Relaxed structures: TiSe2

The crystal structure of TiSe2 was changed from octahedral (1T) to P63mc, trigonal prismatic (2H) or pyrite. The composition was held, and the atoms and the lattice relaxed within each structure's symmetry.

TiSe2 (P-3m1), relaxed in LDA (SIESTA):
{"group": "P-3m1", "cell": {"a": 3.477, "c": 5.834}, "sites": [["Se", "2d", "1/3", "2/3", 0.2648], ["Ti", "1a", 0, 0, 0]]}

TiSe2 (P63mc), relaxed in r2SCAN+D3(BJ) (VASP):
{"group": "P6_3mc", "cell": {"a": 3.536, "c": 12.295}, "sites": [["Se", "2a", 0, 0, 0.1242], ["Se", "2b", "1/3", "2/3", 0.3765], ["Ti", "2b", "1/3", "2/3", 0]]}

TiSe2 (P63mc), relaxed in rev-vdW-DF2 (VASP):
{"group": "P6_3mc", "cell": {"a": 3.515, "c": 12.267}, "sites": [["Se", "2a", 0, 0, 0.1269], ["Se", "2b", "1/3", "2/3", 0.3738], ["Ti", "2b", "1/3", "2/3", 0.9999]]}

TiSe2 (P63/mmc), relaxed in r2SCAN+D3(BJ) (VASP):
{"group": "P6_3/mmc", "cell": {"a": 3.483, "c": 12.647}, "sites": [["Se", "4f", "1/3", "2/3", 0.6238], ["Ti", "2c", "1/3", "2/3", 0.25]]}

TiSe2 (P63/mmc), relaxed in rev-vdW-DF2 (VASP):
{"group": "P6_3/mmc", "cell": {"a": 3.479, "c": 12.57}, "sites": [["Se", "4f", "1/3", "2/3", 0.6218], ["Ti", "2c", "1/3", "2/3", 0.25]]}

TiSe2 (P63/mmc), relaxed in r2SCAN+rVV10 (VASP):
{"group": "P6_3/mmc", "cell": {"a": 3.488, "c": 12.816}, "sites": [["Se", "4f", "1/3", "2/3", 0.6251], ["Ti", "2c", "1/3", "2/3", 0.25]]}

TiSe2 (Pa-3), unstable to distortion according to a learned potential, relaxed in r2SCAN+D3(BJ) (VASP):
{"group": "Pa-3", "cell": {"a": 6.277}, "sites": [["Se", "8c", 0.1422, 0.6422, 0.8578], ["Ti", "4a", 0, 0, 0]]}

TiSe2 (Pa-3), unstable to distortion according to a learned potential, relaxed in rev-vdW-DF2 (VASP):
{"group": "Pa-3", "cell": {"a": 6.297}, "sites": [["Se", "8c", 0.1403, 0.6403, 0.8597], ["Ti", "4a", 0, 0, 0]]}

TiSe2 (Pa-3), unstable to distortion according to a learned potential, relaxed in r2SCAN+rVV10 (VASP):
{"group": "Pa-3", "cell": {"a": 6.293}, "sites": [["Se", "8c", 0.1422, 0.6422, 0.8578], ["Ti", "4a", 0, 0, 0]]}

TiSe2 (Pa-3), unstable to distortion according to a learned potential, relaxed in LDA (SIESTA):
{"group": "Pa-3", "cell": {"a": 6.232}, "sites": [["Se", "8c", 0.1397, 0.6397, 0.8603], ["Ti", "4a", 0, 0, 0]]}
